Relaxed structures: SnPt2S4Se2

A uniaxial stress strained SnPt2S4Se2 along [1-100]. Positive strain is tensile. The atoms and the rest of the lattice relaxed, so that the only stress is the imposed one.

SnPt2S4Se2 (P3m1), relaxed in HSE06+D3(BJ):
{"group": "P3m1", "cell": {"a": 3.611, "c": 15.449}, "sites": [["Pt", "1a", 0, 0, 0.6766], ["Pt", "1a", 0, 0, 0.9854], ["S", "1b", "1/3", "2/3", 0.061], ["S", "1b", "1/3", "2/3", 0.4331], ["S", "1c", "2/3", "1/3", 0.5998], ["S", "1c", "2/3", "1/3", 0.9107], ["Se", "1b", "1/3", "2/3", 0.7605], ["Se", "1c", "2/3", "1/3", 0.2341], ["Sn", "1a", 0, 0, 0.3389]]}

SnPt2S4Se2 (P3m1), -3% uniaxial strain along [1-100], relaxed in r2SCAN+D3(BJ):
{"group": "Cm", "cell": {"a": 6.112, "b": 3.666, "c": 16.719, "beta": 91.4}, "sites": [["Pt", "2a", 0.001, 0, 0.0097], ["Pt", "2a", 0.4982, 0.5, 0.328], ["S", "2a", 0.1659, 0.5, 0.4013], ["S", "2a", 0.1688, 0.5, 0.0813], ["S", "2a", 0.3305, 0, 0.5728], ["S", "2a", 0.3332, 0, 0.9375], ["Se", "2a", 0.1707, 0.5, 0.7601], ["Se", "2a", 0.3309, 0, 0.2475], ["Sn", "2a", 0.0007, 0, 0.6617]]}

SnPt2S4Se2 (P3m1), -3% uniaxial strain along [1-100], relaxed in rVV10:
{"group": "Cm", "cell": {"a": 6.255, "b": 3.751, "c": 16.379, "beta": 91.26}, "sites": [["Pt", "2a", 0.0011, 0, 0.0105], ["Pt", "2a", 0.4982, 0.5, 0.328], ["S", "2a", 0.1658, 0.5, 0.4037], ["S", "2a", 0.1688, 0.5, 0.0845], ["S", "2a", 0.331, 0, 0.5684], ["S", "2a", 0.3333, 0, 0.9358], ["Se", "2a", 0.1698, 0.5, 0.7638], ["Se", "2a", 0.3312, 0, 0.2445], ["Sn", "2a", 0.0007, 0, 0.6609]]}

SnPt2S4Se2 (P3m1), -3% uniaxial strain along [1-100], relaxed in HSE06+D3(BJ):
{"group": "Cm", "cell": {"a": 6.068, "b": 3.639, "c": 15.734, "beta": 91.31}, "sites": [["Pt", "2a", 0.0008, 0, 0.0132], ["Pt", "2a", 0.4988, 0.5, 0.3247], ["S", "2a", 0.1659, 0.5, 0.4015], ["S", "2a", 0.168, 0.5, 0.088], ["S", "2a", 0.331, 0, 0.5679], ["S", "2a", 0.3336, 0, 0.9375], ["Se", "2a", 0.1696, 0.5, 0.7652], ["Se", "2a", 0.332, 0, 0.2407], ["Sn", "2a", 0.0004, 0, 0.6614]]}

SnPt2S4Se2 (P3m1), -1.5% uniaxial strain along [1-100], relaxed in r2SCAN+D3(BJ):
{"group": "Cm", "cell": {"a": 6.206, "b": 3.651, "c": 16.576, "beta": 90.6}, "sites": [["Pt", "2a", 0.0009, 0, 0.0105], ["Pt", "2a", 0.4988, 0.5, 0.3273], ["S", "2a", 0.1658, 0.5, 0.4005], ["S", "2a", 0.1679, 0.5, 0.082], ["S", "2a", 0.332, 0, 0.5724], ["S", "2a", 0.3339, 0, 0.9383], ["Se", "2a", 0.1682, 0.5, 0.7605], ["Se", "2a", 0.3322, 0, 0.2469], ["Sn", "2a", 0.0002, 0, 0.6616]]}

SnPt2S4Se2 (P3m1), -1.5% uniaxial strain along [1-100], relaxed in rVV10:
{"group": "Cm", "cell": {"a": 6.351, "b": 3.736, "c": 16.234, "beta": 90.55}, "sites": [["Pt", "2a", 0.0006, 0, 0.0108], ["Pt", "2a", 0.499, 0.5, 0.3277], ["S", "2a", 0.166, 0.5, 0.4034], ["S", "2a", 0.1677, 0.5, 0.0849], ["S", "2a", 0.3324, 0, 0.5678], ["S", "2a", 0.3336, 0, 0.9362], ["Se", "2a", 0.168, 0.5, 0.7641], ["Se", "2a", 0.3324, 0, 0.2443], ["Sn", "2a", 0.0004, 0, 0.6608]]}

SnPt2S4Se2 (P3m1), -1.5% uniaxial strain along [1-100], relaxed in HSE06+D3(BJ):
{"group": "Cm", "cell": {"a": 6.161, "b": 3.624, "c": 15.59, "beta": 90.59}, "sites": [["Pt", "2a", 0.0006, 0, 0.014], ["Pt", "2a", 0.4993, 0.5, 0.3239], ["S", "2a", 0.166, 0.5, 0.4007], ["S", "2a", 0.1674, 0.5, 0.0888], ["S", "2a", 0.3322, 0, 0.5674], ["S", "2a", 0.3338, 0, 0.9384], ["Se", "2a", 0.1679, 0.5, 0.7656], ["Se", "2a", 0.3327, 0, 0.24], ["Sn", "2a", 0.0001, 0, 0.6613]]}

SnPt2S4Se2 (P3m1), +1.5% uniaxial strain along [1-100], relaxed in r2SCAN+D3(BJ):
{"group": "Cm", "cell": {"a": 6.395, "b": 3.625, "c": 16.271, "beta": 90.45}, "sites": [["Pt", "2a", 0.0013, 0, 0.0119], ["Pt", "2a", 0.4985, 0.5, 0.326], ["S", "2a", 0.1656, 0.5, 0.5713], ["S", "2a", 0.1679, 0.5, 0.9397], ["S", "2a", 0.3318, 0, 0.3994], ["S", "2a", 0.3346, 0, 0.0835], ["Se", "2a", 0.1656, 0.5, 0.2457], ["Se", "2a", 0.3344, 0, 0.7612], ["Sn", "2a", 0.0002, 0, 0.6613]]}

SnPt2S4Se2 (P3m1), +1.5% uniaxial strain along [1-100], relaxed in rVV10:
{"group": "Cm", "cell": {"a": 6.544, "b": 3.71, "c": 15.945, "beta": 90.45}, "sites": [["Pt", "2a", 0.0008, 0, 0.0115], ["Pt", "2a", 0.4988, 0.5, 0.3272], ["S", "2a", 0.1658, 0.5, 0.5668], ["S", "2a", 0.1672, 0.5, 0.9367], ["S", "2a", 0.3323, 0, 0.403], ["S", "2a", 0.3344, 0, 0.0856], ["Se", "2a", 0.1658, 0.5, 0.2438], ["Se", "2a", 0.3345, 0, 0.765], ["Sn", "2a", 0.0004, 0, 0.6605]]}

SnPt2S4Se2 (P3m1), +1.5% uniaxial strain along [1-100], relaxed in HSE06+D3(BJ):
{"group": "Cm", "cell": {"a": 6.348, "b": 3.598, "c": 15.308, "beta": 90.5}, "sites": [["Pt", "2a", 0.0008, 0, 0.0149], ["Pt", "2a", 0.4989, 0.5, 0.3232], ["S", "2a", 0.1658, 0.5, 0.5664], ["S", "2a", 0.1675, 0.5, 0.9393], ["S", "2a", 0.3322, 0, 0.4], ["S", "2a", 0.3341, 0, 0.0896], ["Se", "2a", 0.1659, 0.5, 0.2394], ["Se", "2a", 0.3345, 0, 0.7662], ["Sn", "2a", 0.0002, 0, 0.6609]]}

SnPt2S4Se2 (P3m1), +3% uniaxial strain along [1-100], relaxed in r2SCAN+D3(BJ):
{"group": "Cm", "cell": {"a": 6.489, "b": 3.614, "c": 16.113, "beta": 90.83}, "sites": [["Pt", "2a", 0.0028, 0, 0.0125], ["Pt", "2a", 0.4969, 0.5, 0.3255], ["S", "2a", 0.1645, 0.5, 0.5707], ["S", "2a", 0.1694, 0.5, 0.9402], ["S", "2a", 0.3302, 0, 0.399], ["S", "2a", 0.3361, 0, 0.0841], ["Se", "2a", 0.1645, 0.5, 0.2452], ["Se", "2a", 0.3354, 0, 0.7616], ["Sn", "2a", 0.0003, 0, 0.6612]]}

SnPt2S4Se2 (P3m1), +3% uniaxial strain along [1-100], relaxed in rVV10:
{"group": "Cm", "cell": {"a": 6.641, "b": 3.699, "c": 15.799, "beta": 90.81}, "sites": [["Pt", "2a", 0.0017, 0, 0.0116], ["Pt", "2a", 0.4974, 0.5, 0.327], ["S", "2a", 0.1652, 0.5, 0.5662], ["S", "2a", 0.1679, 0.5, 0.9369], ["S", "2a", 0.331, 0, 0.4029], ["S", "2a", 0.3356, 0, 0.0858], ["Se", "2a", 0.1647, 0.5, 0.2437], ["Se", "2a", 0.3356, 0, 0.7654], ["Sn", "2a", 0.0009, 0, 0.6604]]}

SnPt2S4Se2 (P3m1), +3% uniaxial strain along [1-100], relaxed in HSE06+D3(BJ):
{"group": "Cm", "cell": {"a": 6.442, "b": 3.587, "c": 15.17, "beta": 90.91}, "sites": [["Pt", "2a", 0.0018, 0, 0.0151], ["Pt", "2a", 0.4978, 0.5, 0.3232], ["S", "2a", 0.1649, 0.5, 0.5658], ["S", "2a", 0.1686, 0.5, 0.9395], ["S", "2a", 0.3308, 0, 0.3999], ["S", "2a", 0.3351, 0, 0.0899], ["Se", "2a", 0.1652, 0.5, 0.2393], ["Se", "2a", 0.3355, 0, 0.7665], ["Sn", "2a", 0.0004, 0, 0.6608]]}

SnPt2S4Se2 (P3m1), +3% uniaxial strain along [1-100], other dimensions held, relaxed in r2SCAN+D3(BJ):
{"group": "Cm", "cell": {"a": 6.49, "b": 3.638, "c": 16.429, "beta": 90.0}, "sites": [["Pt", "2a", 0.0048, 0, 0.0124], ["Pt", "2a", 0.4951, 0.5, 0.3253], ["S", "2a", 0.1666, 0.5, 0.5728], ["S", "2a", 0.1733, 0.5, 0.9418], ["S", "2a", 0.3265, 0, 0.3972], ["S", "2a", 0.3361, 0, 0.0824], ["Se", "2a", 0.1648, 0.5, 0.2467], ["Se", "2a", 0.3327, 0, 0.7599], ["Sn", "2a", 0.0002, 0, 0.6615]]}

SnPt2S4Se2 (P3m1), +3% uniaxial strain along [1-100], other dimensions held, relaxed in rVV10:
{"group": "Cm", "cell": {"a": 6.641, "b": 3.722, "c": 16.09, "beta": 90.0}, "sites": [["Pt", "2a", 0.0048, 0, 0.0118], ["Pt", "2a", 0.4962, 0.5, 0.3267], ["S", "2a", 0.1651, 0.5, 0.568], ["S", "2a", 0.1729, 0.5, 0.9386], ["S", "2a", 0.3279, 0, 0.4011], ["S", "2a", 0.3366, 0, 0.0845], ["Se", "2a", 0.1656, 0.5, 0.245], ["Se", "2a", 0.3319, 0, 0.7637], ["Sn", "2a", 0.499, 0.5, 0.6606]]}

SnPt2S4Se2 (P3m1), +3% uniaxial strain along [1-100], other dimensions held, relaxed in HSE06+D3(BJ):
{"group": "Cm", "cell": {"a": 6.442, "b": 3.611, "c": 15.443, "beta": 90.0}, "sites": [["Pt", "2a", 0.0045, 0, 0.0157], ["Pt", "2a", 0.4956, 0.5, 0.3223], ["S", "2a", 0.1662, 0.5, 0.5677], ["S", "2a", 0.1734, 0.5, 0.9417], ["S", "2a", 0.3267, 0, 0.3976], ["S", "2a", 0.3357, 0, 0.0889], ["Se", "2a", 0.1654, 0.5, 0.2401], ["Se", "2a", 0.3327, 0, 0.7648], ["Sn", "2a", 0.4998, 0.5, 0.661]]}
